Relaxed structures: SiZrO4

The crystal structure of SiZrO4 at 3 GPa was changed from P-4m2 to I41/a, Cmmm or P21/c. The composition was held, and the atoms and the lattice relaxed at 3 GPa within each structure's symmetry.

SiZrO4 (P-4m2), at 3 GPa, relaxed in PBEsol (GPAW):
{"group": "P-4m2", "cell": {"a": 3.313, "c": 5.357}, "sites": [["O", "2g", 0, 0.5, 0.3115], ["O", "2g", 0, 0.5, 0.8587], ["Si", "1a", 0, 0, 0], ["Zr", "1c", 0.5, 0.5, 0.5]]}

SiZrO4 (I41/a), at 3 GPa, relaxed in PBEsol (GPAW):
{"group": "I4_1/a", "origin": 2, "cell": {"a": 4.724, "c": 10.398}, "sites": [["O", "16f", 0.1606, 0.4896, 0.2958], ["Si", "4b", 0, 0.25, 0.625], ["Zr", "4a", 0, 0.25, 0.125]]}

SiZrO4 (P21/c), at 3 GPa, relaxed in PBEsol (GPAW):
{"group": "P2_1/c", "cell": {"a": 5.289, "b": 4.555, "c": 5.251, "beta": 109.68}, "sites": [["O", "4e", 0.129, 0.7236, 0.8118], ["O", "4e", 0.3173, 0.1575, 0.1132], ["Si", "2a", 0, 0, 0], ["Zr", "2d", 0.5, 0, 0.5]]}
